W6Re (C2/m)

The starting structure is that of W (Im-3m), with 1/7 of the W replaced by Re in one ordered arrangement.

How was it computed?
We optimised the atoms and lattice with plane-wave r2SCAN in our DFT code, keeping the symmetry. We then ran PBEsol+SOC (GPAW) on the result. For comparison we relaxed it with PBEsol (our DFT code) and the machine-learned potential MACE-MPA-0.

Computing times, on virtual CPUs of a shared Intel Xeon (Granite Rapids) server
Method | k-points | One run
r2SCAN (our DFT code) | 13×8×4 | 90 s on 4 CPUs
r2SCAN (VASP) | 13×8×4 | not given
PBEsol (our DFT code) | 13×8×4 | 62 s on 4 CPUs
PBEsol+SOC (GPAW) | 13×8×4 | not given
r2SCAN+rVV10 (our DFT code) | 13×8×4 | 78 s on 2 CPUs
MACE-MPA-0 | n/a | under 1 s on 1 CPU
One run is the wall time to compute the 7-atom cell from scratch, at fixed geometry with those k-points, plus any analysis of its bands, orbitals and charges, which differs between methods.

The density of states is a broadened average over interpolated bands, and can be 20% or more from the value at the Fermi level itself.

Where are the atoms?
The crystal is monoclinic (C2/m). Its primitive cell in JSON:
{"lattice_angstrom": [[-0.2746, 0.0, 2.7202], [0.0, 4.4659, 0.0], [-9.0731, 2.233, -0.0013]], "species": ["W", "W", "W", "W", "W", "W", "Re"], "fractional": [[0.2898, 0.4292, 0.1416], [0.5751, 0.8579, 0.2843], [0.8596, 0.2861, 0.4278], [0.1404, 0.7139, 0.5722], [0.4249, 0.1421, 0.7157], [0.7102, 0.5708, 0.8584], [0.0, 0.0, 0.0]]}

What does the calculation predict?
Method | Formation energy (eV/atom) | Bulk modulus (GPa) | Density of states within 0.4 eV of E_F (states/eV per atom) | Shear modulus (GPa)
r2SCAN | 0.027 | n/a | 0.57 | n/a
PBEsol | 0.036 | 332 | 0.63 | 154
PBEsol+SOC | n/a | n/a | 0.64 | n/a
MACE-MPA-0 | 0.032 | 362 | n/a | 148

What is known of its stability?
At 0 K, PBEsol finds no imaginary vibration at the zone centre. In r2SCAN it is unstable against its elements.